Relaxed structures: MgZnW2O8

In MgZnW2O8, every Mg atom was replaced by Ca, Cu or Cd. Each began in the structure of MgZnW2O8, and the atoms and the lattice relaxed within its symmetry.

CdZnW2O8 (P2), held on the lattice of MgZnW2O8, relaxed in PBEsol (Quantum ESPRESSO):
{"group": "P2", "cell": {"a": 4.679, "b": 5.698, "c": 4.921, "beta": 90.44}, "sites": [["Cd", "1c", 0.5, 0.3201, 0], ["O", "2e", 0.2078, 0.0903, 0.1908], ["O", "2e", 0.2282, 0.8974, 0.6914], ["O", "2e", 0.2514, 0.3868, 0.6312], ["O", "2e", 0.2523, 0.6256, 0.1643], ["W", "1a", 0, 0.8159, 0], ["W", "1b", 0, 0.1782, 0.5], ["Zn", "1d", 0.5, 0.6856, 0.5]]}
